Tetragonal Au2NiSn from first principles

This crystal was modelled from Ag2NiSn (P21/m; itself made from Ag3Sn by substitution) by replacing Ag by Au.

The DFT code relaxed the cell in PBEsol, with the DFT code's soft PAW datasets, plane waves to 420 eV, Gaussian smearing of 0.1 eV. A copy was also relaxed with the hybrid HSE06, the machine-learned potential PET-OMat-S and r2SCAN.

Computing times, on virtual CPUs of a shared AMD EPYC server
Method | k-points | One run
PBEsol | 9×9×5 | 39 s on 1 CPU
r2SCAN | 9×9×5 | 39 s on 1 CPU
HSE06 | 7×7×4 | 64 s on 4 CPUs
HSE12 | 7×7×4 | 67 s on 4 CPUs
PET-OMat-S | n/a | under 1 s on 1 CPU
One run is the wall time to compute the 8-atom cell from scratch, at fixed geometry with those k-points, plus any analysis of its bands, orbitals and charges, which differs between methods.

The properties listed below are for a state with no moment on Ni. HSE06 tends to make a metal's bands too wide and its moments too large, so a GGA is often nearer to measurement. The density of states is a broadened average over interpolated bands, and can be 20% or more from the value at the Fermi level itself. A review of the runs doubts the density of states from HSE06, as the cell may not be fully relaxed.

The crystal is tetragonal, P4/nmm (No. 129, origin choice 1), with a = 4.046 Å, c = 7.980 Å. Its sites are Ni 2a (0, 0, 0); Au 2c (0, 1/2, 0.226), 2b (0, 0, 1/2); Sn 2c (1/2, 0, 0.210).

At 0 K, PBEsol finds no imaginary vibration at the zone centre, though r2SCAN finds a vibration that is very soft or unstable.

Property | PBEsol | HSE06 | PET-OMat-S | r2SCAN
Formation energy (eV/atom) | −0.092 | −0.076 | −0.069 | −0.012
Volume per atom (Å³) | 16.33 | 16.58 | 17.21 | 16.69
Bulk modulus (GPa) | 145 | n/a | 110 | n/a
Density of states at E_F (states/eV per atom) | 0.55 | 0.30 | n/a | 0.51
Shear modulus (GPa) | 13 | n/a | 10 | n/a
Debye temperature from elasticity (K) | 129 | n/a | 112 | n/a
Highest phonon at Γ (cm⁻¹) | 205 | 189 | 186 | 200

It has no band gap in PBEsol. It has none in HSE06 or HSE12 either.